GdHf2Ge2 (I4/mmm)

GdHf2Ge2 was modelled from GdMn2Ge2 (I4/mmm) by replacing Mn by Hf.

Structure relaxed by PBE in the program VASP. Relaxed separately: the machine-learned potential PET-OMat-S.

Computing times, on virtual CPUs of a shared server
Method | k-points | One run
PBE (VASP) | 9×9×9 | 5.6 min on 12 CPUs
PET-OMat-S | n/a | under 1 s on 1 CPU
One run is the wall time to compute the 5-atom cell from scratch, at fixed geometry with those k-points, plus any analysis of its bands, orbitals and charges, which differs between methods.

The density of states is a broadened average over interpolated bands, and can be 20% or more from the value at the Fermi level itself. PBE: Without U the 4f levels lie too near the Fermi level. The spins were started parallel, and another order may lie lower.

{"space_group": "I4/mmm (No. 139)", "abc_angstrom": [4.232, 4.232, 12.223], "angles": [90, 90, 90], "sites": [["Hf", "4d", 0, 0.5, 0.25], ["Ge", "4e", 0, 0, 0.3966], ["Gd", "2a", 0, 0, 0]]}

At 0 K, PET-OMat-S finds no imaginary vibration in a supercell of 40 atoms.

Property | PBE | PET-OMat-S
Formation energy (eV/atom) | −0.584 | −0.586
Spin moment per atom (μB) | 1.42 | n/a
Volume per atom (Å³) | 21.89 | 21.79
Bulk modulus (GPa) | n/a | 89
Density of states at E_F (states/eV per atom) | 0.89 | n/a

It has no band gap in PBE, and the states at the Fermi level are mainly Hf d.